Computed properties of Au4In2SnBi3Sb2 (I-42m)

Au4In2SnBi3Sb2 was built from Au2InSn2Sb (P-4m2; itself made from AuIn2 by substitution) by replacing 75% of the Sn by Bi in an ordered pattern.

Method
We optimised the atoms and lattice with plane-wave r2SCAN, keeping the symmetry. For comparison we relaxed it with PBEsol and the machine-learned potential PET-MAD-S 1.6.

Computing times, on virtual CPUs of a shared AMD EPYC server
Method | k-points | One run
r2SCAN | 6×6×6 | 2.5 min on 1 CPU
PBEsol | 6×6×6 | 95 s on 1 CPU
r2SCAN+SOC | 6×6×6 | 3.1 min on 4 CPUs
PET-MAD-S 1.6 | n/a | under 1 s on 1 CPU
One run is the wall time to compute the 12-atom cell from scratch, at fixed geometry with those k-points, plus any analysis of its bands, orbitals and charges, which differs between methods.

The density of states is a broadened average over interpolated bands, and can be 20% or more from the value at the Fermi level itself.

Properties
Formation energy (eV/atom): r2SCAN gives −0.014, PBEsol gives −0.062, PET-MAD-S 1.6 gives −0.023
Volume per atom (Å³): r2SCAN gives 26.64, PBEsol gives 25.97, PET-MAD-S 1.6 gives 26.69
Bulk modulus (GPa): PBEsol gives 78
Density of states within 0.4 eV of E_F (states/eV per atom): r2SCAN gives 0.41, PBEsol gives 0.42

It has no band gap in r2SCAN.

Stability
At 0 K, r2SCAN finds no imaginary vibration at the zone centre, though PET-MAD-S 1.6 finds almost no stiffness against one strain. Its r2SCAN energy of mixing from Au2InSn2Sb and Au2InBi2Sb in the P-4m2 structure is −4 meV/atom.

Structure
The crystal is tetragonal (I-42m). Its primitive cell in extended XYZ format, in Å:
12
Lattice="-4.8408 4.8408 0 -4.8408 -4.8408 0 4.8408 0 6.8198" pbc="T T T"
In 0 0 0
In -4.841 0 0
Bi -2.42 -2.42 3.357
Bi -2.42 2.42 3.462
Bi -2.42 -2.42 0
Sn -2.42 2.42 0
Sb 0 0 3.41
Sb -4.841 0 3.41
Au 2.42 0.108 5.233
Au -2.42 -0.108 5.233
Au -4.949 -2.42 1.587
Au -4.733 2.42 1.587